Relaxed structures: WMoRh2

One point defect at a time was put into WMoRh2: Mo vacancy; Rh vacancy (site 2 of 2). The perfect cell has 32 atoms. Its lattice was held, and the atoms relaxed.

WMoRh2 (Pmm2), relaxed in r2SCAN:
{"group": "Pmm2", "cell": {"a": 2.738, "b": 4.415, "c": 4.813}, "sites": [["Mo", "1b", 0, 0.5, 0.6572], ["Rh", "1c", 0.5, 0, 0.5042], ["Rh", "1d", 0.5, 0.5, 0.1557], ["W", "1a", 0, 0, 0.0007]]}

WMoRh2 (Pmm2), relaxed in PBEsol:
{"group": "Pmm2", "cell": {"a": 2.728, "b": 4.395, "c": 4.785}, "sites": [["Mo", "1b", 0, 0.5, 0.6569], ["Rh", "1c", 0.5, 0, 0.5041], ["Rh", "1d", 0.5, 0.5, 0.1559], ["W", "1a", 0, 0, 0.001]]}

A neutral Mo vacancy in WMoRh2 (Pmm2), 32-atom cell, relaxed in r2SCAN:
{"group": "Imm2", "cell": {"a": 8.831, "b": 10.953, "c": 9.626}, "sites": [["Mo", "2a", 0, 0, 0.4184], ["Mo", "2a", 0, 0, 0.9185], ["Mo", "2b", 0, 0.5, 0.9221], ["Mo", "4d", 0, 0.2501, 0.9226], ["Mo", "4d", 0, 0.252, 0.4248], ["Rh", "4d", 0, 0.1236, 0.6715], ["Rh", "4d", 0, 0.1247, 0.1702], ["Rh", "4d", 0, 0.3756, 0.6733], ["Rh", "4d", 0, 0.3757, 0.1727], ["Rh", "8e", 0.2449, 0.3771, 0.4949], ["Rh", "8e", 0.249, 0.1238, 0.4982], ["W", "4c", 0.2476, 0.5, 0.2569], ["W", "4c", 0.2479, 0, 0.2484], ["W", "8e", 0.2488, 0.2505, 0.7488]]}

A neutral Mo vacancy in WMoRh2 (Pmm2), 32-atom cell, relaxed in PBEsol:
{"group": "Imm2", "cell": {"a": 8.791, "b": 10.91, "c": 9.57}, "sites": [["Mo", "2a", 0, 0, 0.9222], ["Mo", "2b", 0, 0.5, 0.4188], ["Mo", "2b", 0, 0.5, 0.9194], ["Mo", "4d", 0, 0.2475, 0.4244], ["Mo", "4d", 0, 0.25, 0.9227], ["Rh", "4d", 0, 0.1244, 0.6731], ["Rh", "4d", 0, 0.1245, 0.172], ["Rh", "4d", 0, 0.3753, 0.1708], ["Rh", "4d", 0, 0.3765, 0.6716], ["Rh", "8e", 0.2459, 0.1232, 0.4952], ["Rh", "8e", 0.2488, 0.3762, 0.4982], ["W", "4c", 0.2469, 0, 0.2566], ["W", "4c", 0.2485, 0.5, 0.2482], ["W", "8e", 0.249, 0.2495, 0.7486]]}

A neutral Rh vacancy (site 2 of 2) in WMoRh2 (Pmm2), 32-atom cell, relaxed in r2SCAN:
{"group": "Imm2", "cell": {"a": 8.831, "b": 10.953, "c": 9.626}, "sites": [["Mo", "4d", 0, 0.1246, 0.4187], ["Mo", "4d", 0, 0.1258, 0.9226], ["Mo", "4d", 0, 0.3745, 0.9202], ["Mo", "4d", 0, 0.377, 0.4238], ["Rh", "2a", 0, 0, 0.1714], ["Rh", "2a", 0, 0, 0.6713], ["Rh", "2b", 0, 0.5, 0.1729], ["Rh", "4c", 0.2484, 0.5, 0.5028], ["Rh", "4c", 0.25, 0.5, 0.997], ["Rh", "4d", 0, 0.2504, 0.1735], ["Rh", "4d", 0, 0.2509, 0.6726], ["Rh", "8e", 0.2497, 0.2496, 0.498], ["W", "8e", 0.2467, 0.3739, 0.7462], ["W", "8e", 0.2498, 0.3753, 0.2506]]}

A neutral Rh vacancy (site 2 of 2) in WMoRh2 (Pmm2), 32-atom cell, relaxed in PBEsol:
{"group": "Imm2", "cell": {"a": 8.791, "b": 10.91, "c": 9.57}, "sites": [["Mo", "4d", 0, 0.1249, 0.419], ["Mo", "4d", 0, 0.1255, 0.9226], ["Mo", "4d", 0, 0.3753, 0.9203], ["Mo", "4d", 0, 0.3769, 0.4244], ["Rh", "2a", 0, 0, 0.1714], ["Rh", "2a", 0, 0, 0.6713], ["Rh", "2b", 0, 0.5, 0.1728], ["Rh", "4c", 0.249, 0.5, 0.5021], ["Rh", "4c", 0.2499, 0, 0.4971], ["Rh", "4d", 0, 0.2504, 0.1734], ["Rh", "4d", 0, 0.2506, 0.6725], ["Rh", "8e", 0.2499, 0.2496, 0.4981], ["W", "8e", 0.2466, 0.3744, 0.7461], ["W", "8e", 0.2497, 0.3752, 0.2504]]}
